Relaxed structures: InGaSeTe

Sheets with different numbers of (0001) layers were taken from layered InGaSeTe, stacked as in the bulk. Indices refer to the conventional cell of the ordered crystal (R3m). Each sheet stands free in vacuum, and its atoms and in-plane lattice relaxed.

InGaSeTe (R3m), relaxed in PBE+D3(BJ):
{"group": "R3m", "cell": {"a": 4.049, "c": 24.83}, "sites": [["Ga", "3a", 0, 0, 0.1137], ["In", "3a", 0, 0, 0.0082], ["Se", "3a", 0, 0, 0.8231], ["Te", "3a", 0, 0, 0.6128]]}

A sheet of InGaSeTe (R3m), 3 layers, relaxed in PBE+D3(BJ):
12
Lattice="4.0436 0 0 -2.0218 3.5019 0 0 0 34.7742" pbc="T T F"
Se 0 0 6.476
Ga 2.022 1.167 7.539
In 2.022 1.167 10.16
Te 0 0 11.707
Se 2.022 1.167 14.774
Ga 0 2.335 15.835
In 0 2.335 18.456
Te 2.022 1.167 20.001
Se 0 2.335 23.066
Ga 0 0 24.133
In 0 0 26.753
Te 0 2.335 28.3
